Relaxed structures from a DFT study of InGaZnO4 (R3m) with Ti on 25% of the In sites (3.1×10²¹ cm⁻³); crystal with Ga and Zn in separate layers, periodic array of neutral dopants, at the undoped r2SCAN lattice

They can include metastable forms, forms that only their symmetry keeps from distorting, and reference structures, such as a clean host or a free molecule. Many lattices were held, and may come from another functional.

A doped cell (Ga4In3TiZn4O16, net moment 0.8 μB), relaxed in r2SCAN on the undoped crystal's lattice:
{"group": "R3m", "cell": {"a": 6.621, "c": 25.765}, "sites": [["Ga", "3a", 0, 0, 0.568], ["Ga", "9b", 0.0014, 0.5007, 0.5685], ["In", "9b", 0.0009, 0.5004, 0.7852], ["O", "3a", 0, 0, 0.0777], ["O", "3a", 0, 0, 0.4915], ["O", "3a", 0, 0, 0.6439], ["O", "3a", 0, 0, 0.9061], ["O", "9b", 0.0016, 0.5008, 0.9004], ["O", "9b", 0.0183, 0.5091, 0.4918], ["O", "9b", 0.1686, 0.3372, 0.9792], ["O", "9b", 0.1749, 0.3498, 0.4116], ["Ti", "3a", 0, 0, 0.7838], ["Zn", "3a", 0, 0, 0.9999], ["Zn", "9b", 0.1678, 0.3356, 0.3349]]}
